Ba2GdInTe5 (Cmc21)

The starting structure is Crystallography Open Database 4330903.

Method
VASP relaxed the atoms and the lattice in PBE+U, with PBE PAW potentials (In_d, Te, Ba_sv_GW, Gd), a 520 eV cutoff, Gaussian smearing of 0.05 eV, U = 6 eV on Gd f and 5×5×2 k-points along the computed cell's own vectors. The spins are collinear and spin–orbit coupling is left out, so no moment has an orbital part. An atom's moment is the part within a sphere round it, so the atoms' moments needn't add up to the cell's. In a test, a search of spin orders like the one below ended with antiparallel spins for three in four known antiferromagnets, and with parallel ones for seven in eight ferromagnets.

Computing times, on virtual CPUs of a shared server
Method | k-points | Work | Runs | Total CPU time
PBE+U (VASP) | 5×5×2 | 1 cell of 18 atoms, relaxed | 4 | 16 h
A total includes any relaxation, mostly from another method's geometry, and further runs for band edges, spin states, other properties or references, whose cells and meshes can differ.

The PBE+U formation energy is against the pure elements, each relaxed by the same method. It includes the fitted corrections of Wang et al. (2021) that the Materials Project uses: −0.422 eV for each Te. In a test on known compounds, such values lay typically 0.05 eV per atom from measured enthalpies, and over 0.18 in one case of ten. It doesn't show whether the crystal is stable against other compounds.

Structure
The crystal is orthorhombic, Cmc21 (No. 36), with a = 4.599 Å, b = 20.601 Å, c = 14.273 Å. These and the sites are of the conventional cell, and the computed one has 18 atoms.

Element | Site | Position | Spin moment in PBE+U (μB)
In | 4a | 0, 0.4424, 0.0649 | 0.00
Te | 4a | 0, 0.3560, 0.4995 | −0.02
Te | 4a | 0, 0.7083, 0.3369 | −0.03
Te | 4a | 0, 0.3100, 0.1371 | −0.02
Te | 4a | 0, 0.5034, 0.2377 | 0.00
Te | 4a | 0, 0.0501, 0.4462 | −0.01
Ba | 4a | 0, 0.1291, 0.1847 | 0.00
Ba | 4a | 0, 0.1194, 0.8191 | 0.00
Gd | 4a | 0, 0.2092, 0.4824 | 6.89

Results
Property | Method and value
Net spin moment of the 18-atom cell | PBE+U gives 14.00 μB
Formation energy | PBE+U gives −1.548 eV/atom
Volume | PBE+U gives 37.56 Å³ per atom

In PBE+U the state given has parallel spins, and a gap at the computed k-points. Its spins started with sizes of 7 μB on Gd. The crystal was first relaxed from a start with parallel spins, and one other pattern of signs was then tried at that geometry. The first state is the one given. The other had antiparallel spins that cancel, and lay within 1 meV per atom of Gd of it, above or below. So small a difference leaves the true order open. The relaxation kept the symmetry of the atoms and their starting spins. Any distortions of under 0.02 Å were then averaged out.

Experiment
The measured lattice constant a is 4.5014 Å at 153 K (Yin et al., 2012), while PBE+U gives 4.599 Å. The measured lattice constant b is 20.064 Å at 153 K (Yin et al., 2012), while PBE+U gives 20.601 Å. The measured lattice constant c is 14.078 Å at 153 K (Yin et al., 2012), while PBE+U gives 14.273 Å.